Computed properties of Mg2ScHg (I4/mmm)

Mg2ScHg was derived from Mg2ScZn (I4/mmm) by replacing Zn by Hg.

r2SCAN: meta-GGA DFT (VASP), gave the structure
HSE06: hybrid DFT (VASP), at the r2SCAN geometry
PET-OMat-S: machine-learned potential, relaxed for itself

Computing times, on virtual CPUs of a shared Intel Xeon server
Method | k-points | One run
r2SCAN (VASP) | 8×8×8 | not given
r2SCAN (GPAW) | 8×8×8 | 6.8 min on 8 CPUs
v2-sregTM (VASP) | 8×8×8 | not given
r2SCAN+rVV10 (VASP) | 8×8×8 | not given
HSE06 (VASP) | 8×8×8 | not given
PET-OMat-S | n/a | under 1 s on 1 CPU
One run is the wall time to compute the 8-atom cell from scratch, at fixed geometry with those k-points, plus any analysis of its bands, orbitals and charges, which differs between methods. HSE06 (VASP) takes its exact exchange from every second k-point along each axis.

The cell's proportions changed by 30% as it relaxed. HSE06 tends to make a metal's bands too wide and its moments too large, so a GGA is often nearer to measurement. The density of states is a broadened average over interpolated bands, and can be 20% or more from the value at the Fermi level itself.

The crystal is tetragonal (I4/mmm). Its primitive cell in extended XYZ format, in Å:
8
Lattice="0 -5.0589 0 -5.0589 0 0 2.5295 -2.5295 -6.7" pbc="T T T"
Mg 0 -2.529 0
Mg -2.529 0 0
Mg -2.529 -2.529 -1.713
Mg 0 -5.059 -4.987
Sc -2.529 -2.529 -4.877
Sc 0 -5.059 -1.822
Hg -2.529 -5.059 -3.35
Hg 0 -2.529 -3.35

At 0 K, PET-OMat-S finds no imaginary vibration in a supercell of 64 atoms.

Formation energy (eV/atom): r2SCAN gives −0.259, PET-OMat-S gives −0.220
Volume per atom (Å³): r2SCAN gives 21.43, PET-OMat-S gives 21.89
Bulk modulus (GPa): PET-OMat-S gives 52
Density of states at E_F (states/eV per atom): r2SCAN gives 0.37, HSE06 gives 0.28

It has no band gap in r2SCAN, and the states at the Fermi level are mainly Sc d. It has none in HSE06 either.